Relaxed structures: Ru2CoNi3Al6

One point defect at a time was put into Ru2CoNi3Al6: Co vacancy; Al-on-Ru antisite (next to 8 Al, 3 Ni and 3 Ru). The perfect cell has 48 atoms. Its lattice was held, and the atoms relaxed.

Ru2CoNi3Al6 (P3m1), relaxed in r2SCAN:
{"group": "P3m1", "cell": {"a": 4.101, "c": 10.071}, "sites": [["Al", "1a", 0, 0, 0.2479], ["Al", "1a", 0, 0, 0.7532], ["Al", "1b", "1/3", "2/3", 0.4121], ["Al", "1b", "1/3", "2/3", 0.9215], ["Al", "1c", "2/3", "1/3", 0.0848], ["Al", "1c", "2/3", "1/3", 0.58], ["Co", "1c", "2/3", "1/3", 0.3245], ["Ni", "1a", 0, 0, 0.0004], ["Ni", "1b", "1/3", "2/3", 0.168], ["Ni", "1c", "2/3", "1/3", 0.8391], ["Ru", "1a", 0, 0, 0.4945], ["Ru", "1b", "1/3", "2/3", 0.674]]}

Ru2CoNi3Al6 (P3m1), relaxed in PBEsol:
{"group": "P3m1", "cell": {"a": 4.098, "c": 10.057}, "sites": [["Al", "1a", 0, 0, 0.2481], ["Al", "1a", 0, 0, 0.7535], ["Al", "1b", "1/3", "2/3", 0.4117], ["Al", "1b", "1/3", "2/3", 0.9212], ["Al", "1c", "2/3", "1/3", 0.085], ["Al", "1c", "2/3", "1/3", 0.5801], ["Co", "1c", "2/3", "1/3", 0.3249], ["Ni", "1a", 0, 0, 0.0006], ["Ni", "1b", "1/3", "2/3", 0.1676], ["Ni", "1c", "2/3", "1/3", 0.8387], ["Ru", "1a", 0, 0, 0.4951], ["Ru", "1b", "1/3", "2/3", 0.6735]]}

Ru2CoNi3Al6 (P3m1), relaxed in r2SCAN+rVV10:
{"group": "P3m1", "cell": {"a": 4.093, "c": 10.05}, "sites": [["Al", "1a", 0, 0, 0.2466], ["Al", "1a", 0, 0, 0.7522], ["Al", "1b", "1/3", "2/3", 0.0785], ["Al", "1b", "1/3", "2/3", 0.5881], ["Al", "1c", "2/3", "1/3", 0.42], ["Al", "1c", "2/3", "1/3", 0.9152], ["Co", "1c", "2/3", "1/3", 0.6754], ["Ni", "1a", 0, 0, 0.9996], ["Ni", "1b", "1/3", "2/3", 0.832], ["Ni", "1c", "2/3", "1/3", 0.1609], ["Ru", "1a", 0, 0, 0.5055], ["Ru", "1b", "1/3", "2/3", 0.326]]}

A neutral Co vacancy in Ru2CoNi3Al6 (P3m1), 48-atom cell, relaxed in r2SCAN:
{"group": "P3m1", "cell": {"a": 8.203, "c": 10.071}, "sites": [["Al", "1a", 0, 0, 0.4227], ["Al", "1a", 0, 0, 0.9118], ["Al", "1b", "1/3", "2/3", 0.2496], ["Al", "1b", "1/3", "2/3", 0.7519], ["Al", "1c", "2/3", "1/3", 0.0769], ["Al", "1c", "2/3", "1/3", 0.5893], ["Al", "3d", 0.0015, 0.5007, 0.4197], ["Al", "3d", 0.1656, 0.3311, 0.5893], ["Al", "3d", 0.1659, 0.3318, 0.0799], ["Al", "3d", 0.3316, 0.1658, 0.7508], ["Al", "3d", 0.3327, 0.1663, 0.2448], ["Al", "3d", 0.5008, 0.0017, 0.9153], ["Co", "3d", 0.0004, 0.5002, 0.6755], ["Ni", "1a", 0, 0, 0.1618], ["Ni", "1b", "1/3", "2/3", 0.0028], ["Ni", "1c", "2/3", "1/3", 0.832], ["Ni", "3d", 0.0018, 0.5009, 0.1603], ["Ni", "3d", 0.1701, 0.3402, 0.836], ["Ni", "3d", 0.3291, 0.1646, 0.9961], ["Ru", "1b", "1/3", "2/3", 0.5062], ["Ru", "1c", "2/3", "1/3", 0.3225], ["Ru", "3d", 0.1662, 0.3324, 0.3274], ["Ru", "3d", 0.3362, 0.1681, 0.504]]}

A neutral Co vacancy in Ru2CoNi3Al6 (P3m1), 48-atom cell, relaxed in PBEsol:
{"group": "P3m1", "cell": {"a": 8.196, "c": 10.057}, "sites": [["Al", "1a", 0, 0, 0.4235], ["Al", "1a", 0, 0, 0.9113], ["Al", "1b", "1/3", "2/3", 0.2492], ["Al", "1b", "1/3", "2/3", 0.7517], ["Al", "1c", "2/3", "1/3", 0.0771], ["Al", "1c", "2/3", "1/3", 0.5897], ["Al", "3d", 0.0015, 0.5008, 0.4195], ["Al", "3d", 0.1653, 0.3307, 0.5897], ["Al", "3d", 0.1659, 0.3319, 0.0802], ["Al", "3d", 0.3312, 0.1656, 0.7504], ["Al", "3d", 0.3327, 0.1664, 0.2445], ["Al", "3d", 0.5008, 0.0016, 0.9152], ["Co", "3d", 0.0003, 0.5002, 0.6751], ["Ni", "1a", 0, 0, 0.1623], ["Ni", "1b", "1/3", "2/3", 0.0025], ["Ni", "1c", "2/3", "1/3", 0.8325], ["Ni", "3d", 0.0016, 0.5008, 0.1608], ["Ni", "3d", 0.1699, 0.3399, 0.8362], ["Ni", "3d", 0.3291, 0.1645, 0.9958], ["Ru", "1b", "1/3", "2/3", 0.5058], ["Ru", "1c", "2/3", "1/3", 0.3232], ["Ru", "3d", 0.1661, 0.3322, 0.328], ["Ru", "3d", 0.3363, 0.1682, 0.5032]]}

A neutral Co vacancy in Ru2CoNi3Al6 (P3m1), 48-atom cell, relaxed in r2SCAN+rVV10:
{"group": "P3m1", "cell": {"a": 8.186, "c": 10.05}, "sites": [["Al", "1a", 0, 0, 0.4228], ["Al", "1a", 0, 0, 0.9115], ["Al", "1b", "1/3", "2/3", 0.2494], ["Al", "1b", "1/3", "2/3", 0.752], ["Al", "1c", "2/3", "1/3", 0.0769], ["Al", "1c", "2/3", "1/3", 0.5895], ["Al", "3d", 0.0015, 0.5008, 0.4197], ["Al", "3d", 0.1654, 0.3309, 0.5895], ["Al", "3d", 0.1659, 0.3318, 0.0798], ["Al", "3d", 0.3312, 0.1656, 0.7508], ["Al", "3d", 0.3327, 0.1663, 0.2447], ["Al", "3d", 0.5008, 0.0017, 0.9154], ["Co", "3d", 0.0003, 0.5002, 0.6754], ["Ni", "1a", 0, 0, 0.1617], ["Ni", "1b", "1/3", "2/3", 0.0027], ["Ni", "1c", "2/3", "1/3", 0.832], ["Ni", "3d", 0.0017, 0.5009, 0.1604], ["Ni", "3d", 0.1701, 0.3402, 0.836], ["Ni", "3d", 0.3293, 0.1646, 0.9962], ["Ru", "1b", "1/3", "2/3", 0.5062], ["Ru", "1c", "2/3", "1/3", 0.3226], ["Ru", "3d", 0.1662, 0.3323, 0.3274], ["Ru", "3d", 0.3363, 0.1681, 0.5039]]}

A neutral Al-on-Ru antisite (next to 8 Al, 3 Ni and 3 Ru) in Ru2CoNi3Al6 (P3m1), 48-atom cell, relaxed in r2SCAN:
{"group": "P3m1", "cell": {"a": 8.203, "c": 10.071}, "sites": [["Al", "1a", 0, 0, 0.245], ["Al", "1a", 0, 0, 0.7522], ["Al", "1b", "1/3", "2/3", 0.0803], ["Al", "1b", "1/3", "2/3", 0.3479], ["Al", "1b", "1/3", "2/3", 0.6059], ["Al", "1c", "2/3", "1/3", 0.4198], ["Al", "1c", "2/3", "1/3", 0.9147], ["Al", "3d", 0.1591, 0.3182, 0.422], ["Al", "3d", 0.167, 0.334, 0.9159], ["Al", "3d", 0.3324, 0.1662, 0.0766], ["Al", "3d", 0.3365, 0.1683, 0.5867], ["Al", "3d", 0.5002, 0.0003, 0.7515], ["Al", "3d", 0.5036, 0.0072, 0.2412], ["Co", "1c", "2/3", "1/3", 0.6736], ["Co", "3d", 0.1663, 0.3326, 0.6747], ["Ni", "1a", 0, 0, 0.9932], ["Ni", "1b", "1/3", "2/3", 0.8379], ["Ni", "1c", "2/3", "1/3", 0.1588], ["Ni", "3d", 0.002, 0.501, 0.9991], ["Ni", "3d", 0.1667, 0.3334, 0.1643], ["Ni", "3d", 0.3319, 0.166, 0.8306], ["Ru", "1a", 0, 0, 0.509], ["Ru", "3d", 0.0111, 0.5055, 0.4992], ["Ru", "3d", 0.3337, 0.1669, 0.3252]]}

A neutral Al-on-Ru antisite (next to 8 Al, 3 Ni and 3 Ru) in Ru2CoNi3Al6 (P3m1), 48-atom cell, relaxed in PBEsol:
{"group": "P3m1", "cell": {"a": 8.196, "c": 10.057}, "sites": [["Al", "1a", 0, 0, 0.0807], ["Al", "1a", 0, 0, 0.3489], ["Al", "1a", 0, 0, 0.607], ["Al", "1b", "1/3", "2/3", 0.4199], ["Al", "1b", "1/3", "2/3", 0.9144], ["Al", "1c", "2/3", "1/3", 0.2451], ["Al", "1c", "2/3", "1/3", 0.7525], ["Al", "3d", 0.0035, 0.5017, 0.587], ["Al", "3d", 0.1669, 0.3338, 0.7513], ["Al", "3d", 0.1704, 0.3407, 0.2408], ["Al", "3d", 0.3328, 0.1664, 0.9157], ["Al", "3d", 0.3488, 0.1744, 0.422], ["Al", "3d", 0.5004, 0.0007, 0.0766], ["Co", "1b", "1/3", "2/3", 0.673], ["Co", "3d", 0.3342, 0.1671, 0.6744], ["Ni", "1a", 0, 0, 0.839], ["Ni", "1b", "1/3", "2/3", 0.1589], ["Ni", "1c", "2/3", "1/3", 0.9938], ["Ni", "3d", 0.1656, 0.3312, 0.9988], ["Ni", "3d", 0.3339, 0.1669, 0.1645], ["Ni", "3d", 0.5007, 0.0014, 0.8309], ["Ru", "1c", "2/3", "1/3", 0.5091], ["Ru", "3d", 0.0005, 0.5003, 0.3255], ["Ru", "3d", 0.1608, 0.3217, 0.4984]]}

A neutral Al-on-Ru antisite (next to 8 Al, 3 Ni and 3 Ru) in Ru2CoNi3Al6 (P3m1), 48-atom cell, relaxed in r2SCAN+rVV10:
{"group": "P3m1", "cell": {"a": 8.186, "c": 10.05}, "sites": [["Al", "1a", 0, 0, 0.0802], ["Al", "1a", 0, 0, 0.3476], ["Al", "1a", 0, 0, 0.6058], ["Al", "1b", "1/3", "2/3", 0.4198], ["Al", "1b", "1/3", "2/3", 0.9147], ["Al", "1c", "2/3", "1/3", 0.2448], ["Al", "1c", "2/3", "1/3", 0.7524], ["Al", "3d", 0.0031, 0.5016, 0.5869], ["Al", "3d", 0.1668, 0.3336, 0.7517], ["Al", "3d", 0.1702, 0.3404, 0.2411], ["Al", "3d", 0.3326, 0.1663, 0.916], ["Al", "3d", 0.3482, 0.1741, 0.4219], ["Al", "3d", 0.5004, 0.0009, 0.0765], ["Co", "1b", "1/3", "2/3", 0.6735], ["Co", "3d", 0.3341, 0.167, 0.6747], ["Ni", "1a", 0, 0, 0.8378], ["Ni", "1b", "1/3", "2/3", 0.1588], ["Ni", "1c", "2/3", "1/3", 0.9933], ["Ni", "3d", 0.1657, 0.3315, 0.9991], ["Ni", "3d", 0.3333, 0.1667, 0.1643], ["Ni", "3d", 0.5007, 0.0014, 0.8307], ["Ru", "1c", "2/3", "1/3", 0.509], ["Ru", "3d", 0.0004, 0.5002, 0.3253], ["Ru", "3d", 0.1612, 0.3224, 0.4993]]}
